Relaxed structures: SnSi3O8

In SnSi3O8, one Si atom in 9 (site 1 of 2) was replaced by Ge, In or Sb. All runs used one cell of 36 atoms, in which the atoms and the lattice relaxed.

Ge substituting for Si (site 1 of 2) in SnSi3O8 (C2/m), 1 in 9, relaxed in PBE (VASP):
36
Lattice="-4.3026 2.8699 -4.3544 4.4286 2.8705 -4.4797 0.0624 -5.7391 -4.4162" pbc="T T T"
Ge 0.157 0.001 -11.042
O 1.072 -1.346 -10.13
O 1.069 1.35 -10.124
O -1.296 -0.003 -9.704
Si 2.308 -1.434 -8.865
Si -2.057 -1.434 -8.802
O 1.482 -2.884 -8.171
O 1.487 2.889 -8.177
O -2.917 -0.001 -8.108
O -2.818 -2.865 -7.9
O 1.48 0.011 -7.946
O 3.545 -1.521 -7.599
O -0.783 -1.273 -7.515
O -0.793 1.264 -7.515
O -0.818 4.391 -7.543
Sn 4.453 0.028 -6.673
Sn 0.094 -2.869 -6.625
Si 0.099 -0.006 -6.64
Sn 0.101 2.843 -6.641
O 0.971 -4.465 -5.735
O 0.964 -1.275 -5.742
O 0.979 1.264 -5.746
O -3.384 1.607 -5.673
O 3.074 2.86 -5.368
O -1.289 0.016 -5.31
O -1.294 -2.854 -5.079
O 3.068 -0.018 -5.136
O -1.26 2.872 -5.08
Si 2.23 1.419 -4.457
Si -2.104 -1.418 -4.376
Si 2.215 -1.433 -4.432
Si -2.09 1.433 -4.401
O 1.414 -0.015 -3.524
O -0.854 -1.263 -3.087
O -0.838 1.276 -3.092
Si 0.026 0.007 -2.194

In substituting for Si (site 1 of 2) in SnSi3O8 (C2/m), 1 in 9, spin-polarized, relaxed in PBE (VASP):
36
Lattice="-4.312 2.9234 -4.3828 4.614 3.0955 -4.5708 -0.0149 -5.7974 -4.3357" pbc="T T T"
In 0.239 0.185 -11.074
O 1.219 -1.353 -10.106
O 1.246 1.762 -10.087
O -1.385 0.066 -9.649
Si 2.395 -1.277 -8.883
Si -2.068 -1.363 -8.789
Si -2.082 1.45 -8.79
O 1.743 3.273 -8.26
O 1.575 -2.928 -8.141
O 1.432 -0.088 -7.951
O -2.956 0.073 -8.02
O -2.751 -2.792 -7.929
O 3.571 -1.201 -7.66
O -0.753 4.404 -7.726
O -0.688 1.351 -7.568
O -0.794 -1.22 -7.497
Sn 0.275 2.956 -6.755
Si 0.185 0.046 -6.714
Sn 4.531 0.288 -6.675
Sn 0.088 -2.825 -6.598
O 1.112 1.337 -5.811
O 0.971 -4.43 -5.698
O 0.935 -1.238 -5.692
O -3.432 1.72 -5.674
O 3.374 3.331 -5.479
O -1.21 0.183 -5.355
O 3.063 -0.03 -5.17
O -1.164 2.998 -5.223
O -1.398 -2.722 -5.054
Si -1.977 -1.146 -4.524
Si -2.038 1.621 -4.452
Si 2.169 1.294 -4.335
O 1.402 -0.036 -3.504
O -0.744 1.385 -3.168
O -0.921 -1.189 -3.048
Si 0.006 0.102 -2.146

Sb substituting for Si (site 1 of 2) in SnSi3O8 (C2/m), 1 in 9, relaxed in PBE (VASP):
36
Lattice="-4.3858 2.9043 -4.3977 4.5171 2.9163 -4.5199 0.054 -5.8012 -4.4464" pbc="T T T"
Sb 0.154 0.016 -11.137
O 1.144 -1.482 -10.176
O 1.138 1.519 -10.153
O -1.435 -0.001 -9.74
Si -2.104 -1.442 -8.877
Si 2.347 -1.436 -8.938
O 1.549 -2.946 -8.199
O 1.57 2.986 -8.226
O -3.001 0.005 -8.133
O -2.773 -2.883 -8.014
O 1.467 0.025 -8.04
O 3.55 -1.39 -7.699
O -0.884 4.314 -7.674
O -0.787 -1.285 -7.596
O -0.811 1.26 -7.596
Si 0.13 -0.016 -6.751
Sn 0.089 -2.894 -6.678
Sn 4.521 0.105 -6.693
Sn 0.12 2.824 -6.736
O 0.965 -4.503 -5.76
O 0.948 -1.292 -5.796
O 1.007 1.263 -5.813
O -3.451 1.658 -5.711
O 3.174 2.904 -5.389
O -1.286 0.054 -5.344
O -1.372 -2.842 -5.156
O 3.07 -0.057 -5.203
O -1.261 2.912 -5.174
Si 2.221 1.382 -4.495
Si -2.07 1.458 -4.474
Si -2.098 -1.369 -4.414
Si 2.194 -1.445 -4.436
O 1.41 -0.041 -3.566
O -0.883 -1.25 -3.096
O -0.824 1.305 -3.114
Si -0.007 0.029 -2.159
